Relaxed structures: SrPtAu11

In SrPtAu11, one Au atom in 22 (next to 11 Au, 1 Pt and 1 Sr) was replaced by Ni, Cu or Pd. All runs used one cell of 26 atoms, in which the atoms and the lattice relaxed.

SrPtAu11 (P-1), relaxed in r2SCAN:
{"group": "P-1", "cell": {"a": 5.679, "b": 7.12, "c": 7.229, "alpha": 81.58, "beta": 66.9, "gamma": 68.24}, "sites": [["Au", "1b", 0, 0, 0.5], ["Au", "1e", 0.5, 0.5, 0], ["Au", "1f", 0.5, 0, 0.5], ["Au", "2i", 0.018, 0.3507, 0.6544], ["Au", "2i", 0.283, 0.2168, 0.2155], ["Au", "2i", 0.3259, 0.649, 0.6538], ["Au", "2i", 0.4983, 0.2183, 0.7831], ["Pt", "1c", 0, 0.5, 0], ["Sr", "1a", 0, 0, 0]]}

SrPtAu11 (P-1), relaxed in PBEsol:
{"group": "P-1", "cell": {"a": 5.601, "b": 7.072, "c": 7.156, "alpha": 81.72, "beta": 67.01, "gamma": 68.24}, "sites": [["Au", "1b", 0, 0, 0.5], ["Au", "1e", 0.5, 0.5, 0], ["Au", "1f", 0.5, 0, 0.5], ["Au", "2i", 0.0175, 0.3515, 0.6526], ["Au", "2i", 0.2815, 0.2185, 0.2171], ["Au", "2i", 0.3302, 0.6486, 0.6529], ["Au", "2i", 0.4986, 0.2177, 0.7837], ["Pt", "1c", 0, 0.5, 0], ["Sr", "1a", 0, 0, 0]]}

SrPtAu11 (P-1), relaxed in HSE06:
{"group": "P-1", "cell": {"a": 5.66, "b": 7.139, "c": 7.255, "alpha": 81.67, "beta": 67.06, "gamma": 68.37}, "sites": [["Au", "1b", 0, 0, 0.5], ["Au", "1e", 0.5, 0.5, 0], ["Au", "1f", 0.5, 0, 0.5], ["Au", "2i", 0.0173, 0.3515, 0.6542], ["Au", "2i", 0.2816, 0.2179, 0.2163], ["Au", "2i", 0.3272, 0.6482, 0.6536], ["Au", "2i", 0.4979, 0.2194, 0.7823], ["Pt", "1c", 0, 0.5, 0], ["Sr", "1a", 0, 0, 0]]}

Ni substituting for Au (next to 11 Au, 1 Pt and 1 Sr) in SrPtAu11 (P-1), 1 in 22, relaxed in r2SCAN (doubtful: the result may have an error that comes from the set-up or the analysis):
26
Lattice="-2.8947 -6.6139 -0.0165 -3.0072 -0.0584 -6.6336 8.3309 0.0434 -6.6918" pbc="T T T"
Au 2.411 -4.356 -11.018
Au 5.358 -2.28 -10.962
Pt 1.122 -6.604 -10.004
Au -0.221 -4.359 -9.01
Au 2.82 -2.31 -9.025
Au -3.128 -5.154 -8.233
Au 2.601 -5.129 -8.175
Au 5.46 -1.345 -8.056
Au -0.251 -1.381 -8.038
Au 1.229 -3.301 -6.717
Au 4.072 -3.275 -6.655
Sr -0.196 -6.553 -6.624
Au -4.412 -3.357 -6.642
Au -1.575 -3.408 -6.619
Au -3.018 -5.356 -5.346
Au 2.657 -5.163 -5.251
Au 5.585 -1.423 -5.193
Au -0.152 -1.576 -5.14
Au 2.655 -2.261 -4.386
Ni -1 -4.113 -4.085
Pt -1.526 -6.576 -3.419
Au 4.172 0.011 -3.358
Au -1.453 -0.052 -3.295
Au 0.318 -2.474 -2.513
Au -2.929 -4.352 -2.293
Sr -0.018 -0.064 -0.035

Ni substituting for Au (next to 11 Au, 1 Pt and 1 Sr) in SrPtAu11 (P-1), 1 in 22, relaxed in PBEsol (doubtful: the result may have an error that comes from the set-up or the analysis):
26
Lattice="-2.8492 -6.5588 -0.0064 -2.9641 -0.0461 -6.572 8.2241 0.0426 -6.6355" pbc="T T T"
Au 2.421 -4.298 -10.904
Au 5.289 -2.274 -10.875
Pt 1.119 -6.548 -9.909
Au -0.194 -4.294 -8.924
Au 2.718 -2.276 -8.931
Au -3.072 -5.111 -8.13
Au 2.571 -5.091 -8.087
Au -0.211 -1.386 -7.987
Au 5.376 -1.354 -8.008
Sr -0.191 -6.491 -6.551
Au -1.55 -3.365 -6.561
Au -4.349 -3.305 -6.591
Au 1.219 -3.282 -6.618
Au 4.026 -3.249 -6.603
Au -2.994 -5.273 -5.258
Au 2.654 -5.117 -5.196
Au 5.501 -1.411 -5.15
Au -0.143 -1.539 -5.099
Au 2.641 -2.245 -4.328
Ni -0.909 -4.102 -4.072
Pt -1.501 -6.525 -3.371
Au 1.267 -6.514 -3.348
Au -1.439 -0.059 -3.258
Au 0.283 -2.434 -2.467
Au -2.878 -4.307 -2.285
Sr -0.014 -0.06 -0.036

Ni substituting for Au (next to 11 Au, 1 Pt and 1 Sr) in SrPtAu11 (P-1), 1 in 22, relaxed in HSE06 (doubtful: the result may have an error that comes from the set-up or the analysis):
26
Lattice="-2.8822 -6.6354 -0.0059 -3.0073 -0.0422 -6.6589 8.2963 0.0538 -6.7017" pbc="T T T"
Au 2.39 -4.337 -11.027
Au 5.331 -2.289 -11.002
Pt 1.107 -6.62 -10.024
Au -0.203 -4.342 -9.027
Au 2.75 -2.292 -9.037
Au -3.121 -5.171 -8.227
Au 2.574 -5.143 -8.175
Au -0.231 -1.411 -8.105
Au 5.417 -1.366 -8.104
Au -1.587 -3.388 -6.654
Au -4.417 -3.35 -6.673
Au 1.216 -3.31 -6.691
Au 4.048 -3.276 -6.677
Sr -0.217 -6.553 -6.612
Au -3.027 -5.31 -5.302
Au 2.674 -5.167 -5.244
Au -0.161 -1.545 -5.16
Au 5.551 -1.42 -5.202
Au 2.643 -2.263 -4.372
Ni -0.91 -4.153 -4.137
Pt -1.533 -6.601 -3.4
Au 1.27 -6.587 -3.38
Au -1.465 -0.045 -3.304
Au 0.262 -2.455 -2.493
Au -2.892 -4.355 -2.319
Sr -0.007 -0.058 -0.039

Cu substituting for Au (next to 11 Au, 1 Pt and 1 Sr) in SrPtAu11 (P-1), 1 in 22, relaxed in r2SCAN (doubtful: the result may have an error that comes from the set-up or the analysis):
26
Lattice="-2.8964 -6.6333 -0.0212 -3.0258 -0.0559 -6.6371 8.309 0.0503 -6.6624" pbc="T T T"
Au 2.362 -4.363 -11.005
Au 5.309 -2.273 -10.965
Pt 1.081 -6.622 -9.995
Au -0.258 -4.373 -8.996
Au 2.801 -2.326 -9.026
Au -3.126 -5.184 -8.201
Au 2.559 -5.147 -8.157
Au -0.254 -1.396 -8.041
Au 5.426 -1.353 -8.048
Au -4.436 -3.359 -6.67
Au 1.208 -3.313 -6.696
Sr -0.234 -6.601 -6.634
Au -1.588 -3.399 -6.614
Au 4.042 -3.28 -6.643
Au -3.049 -5.306 -5.287
Au 2.641 -5.178 -5.24
Au -0.143 -1.539 -5.152
Au 5.56 -1.42 -5.188
Au 2.624 -2.278 -4.351
Cu -0.92 -4.133 -4.096
Pt -1.539 -6.599 -3.394
Au 4.154 0.013 -3.356
Au -1.473 -0.061 -3.299
Au 0.26 -2.441 -2.465
Au -2.927 -4.374 -2.305
Sr -0.004 -0.049 -0.033

Cu substituting for Au (next to 11 Au, 1 Pt and 1 Sr) in SrPtAu11 (P-1), 1 in 22, relaxed in PBEsol (doubtful: the result may have an error that comes from the set-up or the analysis):
26
Lattice="-2.847 -6.5783 -0.0091 -2.9829 -0.0398 -6.5663 8.2092 0.0436 -6.5995" pbc="T T T"
Au 2.373 -4.306 -10.874
Au 5.247 -2.268 -10.855
Pt 1.087 -6.568 -9.882
Au -0.22 -4.308 -8.9
Au 2.706 -2.292 -8.918
Au -3.071 -5.14 -8.086
Au 2.541 -5.113 -8.054
Au -0.219 -1.403 -7.982
Au 5.359 -1.368 -7.992
Sr -0.216 -6.54 -6.555
Au -1.564 -3.355 -6.552
Au 1.199 -3.296 -6.588
Au 4.002 -3.256 -6.583
Au -3.007 -5.23 -5.2
Au 2.643 -5.134 -5.175
Au -0.139 -1.502 -5.107
Au 5.482 -1.409 -5.139
Au 2.611 -2.262 -4.292
Cu -0.815 -4.125 -4.085
Pt -1.51 -6.55 -3.342
Au 1.255 -6.537 -3.339
Au -1.459 -0.053 -3.262
Au 0.216 -2.403 -2.422
Au -2.866 -4.321 -2.29
Au -1.39 -3.27 -0.029
Sr 0 -0.044 -0.032

Cu substituting for Au (next to 11 Au, 1 Pt and 1 Sr) in SrPtAu11 (P-1), 1 in 22, relaxed in HSE06 (doubtful: the result may have an error that comes from the set-up or the analysis):
26
Lattice="-2.8769 -6.6685 -0.014 -3.0258 -0.0401 -6.6489 8.2756 0.0479 -6.659" pbc="T T T"
Au 2.334 -4.36 -10.99
Au 5.279 -2.284 -10.975
Pt 1.07 -6.658 -9.994
Au -0.24 -4.372 -8.999
Au 2.738 -2.319 -9.021
Au -3.12 -5.217 -8.173
Au 2.536 -5.181 -8.142
Au -0.246 -1.437 -8.092
Au 5.402 -1.392 -8.086
Au -4.439 -3.366 -6.667
Au 1.192 -3.338 -6.658
Au 4.022 -3.298 -6.657
Sr -0.242 -6.645 -6.644
Au -1.601 -3.386 -6.638
Au -3.027 -5.274 -5.24
Au 2.654 -5.2 -5.225
Au -0.152 -1.51 -5.167
Au 5.521 -1.425 -5.188
Au 2.605 -2.289 -4.331
Cu -0.745 -4.224 -4.159
Pt -1.539 -6.649 -3.372
Au 1.255 -6.627 -3.373
Au -1.488 -0.034 -3.31
Au 0.161 -2.412 -2.428
Au -2.865 -4.381 -2.332
Sr 0.004 -0.031 -0.027

Pd substituting for Au (next to 11 Au, 1 Pt and 1 Sr) in SrPtAu11 (P-1), 1 in 22, relaxed in r2SCAN:
26
Lattice="-2.821 -6.6118 0.0135 -3.0187 0.0099 -6.6173 8.3098 -0.009 -6.6519" pbc="T T T"
Au 5.287 -2.249 -10.974
Au 2.388 -4.313 -10.94
Pt 3.962 0 -9.965
Au 3.992 -6.548 -9.933
Au -0.179 -4.366 -8.924
Au 2.692 -2.27 -8.945
Au -3.015 -5.191 -8.057
Au 2.575 -5.184 -8.066
Au -0.235 -1.433 -8.065
Au 5.447 -1.439 -8.102
Au 4.069 -3.324 -6.659
Au -4.417 -3.318 -6.586
Au -1.588 -3.299 -6.616
Au 1.218 -3.302 -6.632
Sr 2.65 0 -6.567
Au -2.895 -5.169 -5.157
Au 2.665 -5.17 -5.177
Au -0.171 -1.423 -5.17
Au 5.539 -1.441 -5.22
Pd -0.198 -4.316 -4.278
Au 2.498 -2.357 -4.277
Au 4.121 -0.044 -3.367
Pt 1.32 -0.027 -3.3
Au -2.61 -4.256 -2.376
Au -0.007 -2.312 -2.327
Sr -2.82 -6.577 -0.023

Pd substituting for Au (next to 11 Au, 1 Pt and 1 Sr) in SrPtAu11 (P-1), 1 in 22, relaxed in PBEsol:
26
Lattice="-2.7942 -6.5654 0.0125 -2.9647 -0.0018 -6.5704 8.1921 0.0067 -6.6188" pbc="T T T"
Au 2.371 -4.272 -10.867
Au 5.232 -2.252 -10.891
Au 3.925 -6.517 -9.882
Pt 3.915 0.002 -9.902
Au -0.19 -4.308 -8.885
Au 2.645 -2.266 -8.9
Au -2.988 -5.147 -8.013
Au 2.543 -5.134 -8.032
Au -0.217 -1.424 -8.013
Au 5.369 -1.417 -8.05
Au -1.566 -3.28 -6.572
Au 1.202 -3.282 -6.587
Au 4.008 -3.29 -6.619
Sr -0.178 -6.549 -6.534
Au -4.351 -3.297 -6.546
Au 2.625 -5.13 -5.154
Au 5.45 -1.426 -5.179
Au -2.877 -5.139 -5.124
Au -0.152 -1.428 -5.13
Pd -0.219 -4.281 -4.256
Au 2.532 -2.313 -4.274
Pt 1.307 -0.019 -3.286
Au 4.071 -0.016 -3.338
Au -2.657 -4.25 -2.334
Au 0.014 -2.307 -2.324
Sr -2.793 -6.549 -0.01

Pd substituting for Au (next to 11 Au, 1 Pt and 1 Sr) in SrPtAu11 (P-1), 1 in 22, relaxed in HSE06:
26
Lattice="-2.8193 -6.6544 0.0191 -2.9984 0.0076 -6.6444 8.2707 0.0109 -6.6866" pbc="T T T"
Au 2.387 -4.328 -10.981
Au 5.269 -2.266 -11.006
Pt 1.129 -6.638 -9.989
Au 3.959 -6.598 -9.983
Au -0.189 -4.363 -8.978
Au 2.686 -2.278 -8.995
Au -3.024 -5.214 -8.094
Au 2.565 -5.196 -8.112
Au -0.231 -1.445 -8.113
Au 5.415 -1.433 -8.139
Au 1.217 -3.312 -6.664
Au 4.046 -3.327 -6.681
Sr -0.183 -6.618 -6.579
Au -4.398 -3.332 -6.617
Au -1.585 -3.318 -6.645
Au -2.906 -5.189 -5.16
Au 2.656 -5.189 -5.196
Au -0.155 -1.436 -5.192
Au 5.507 -1.439 -5.229
Pd -0.207 -4.343 -4.304
Au 2.532 -2.34 -4.312
Au 4.111 -0.019 -3.368
Pt 1.31 -0.025 -3.315
Au -2.662 -4.308 -2.362
Au 0 -2.336 -2.349
Sr -2.816 -6.638 -0.01
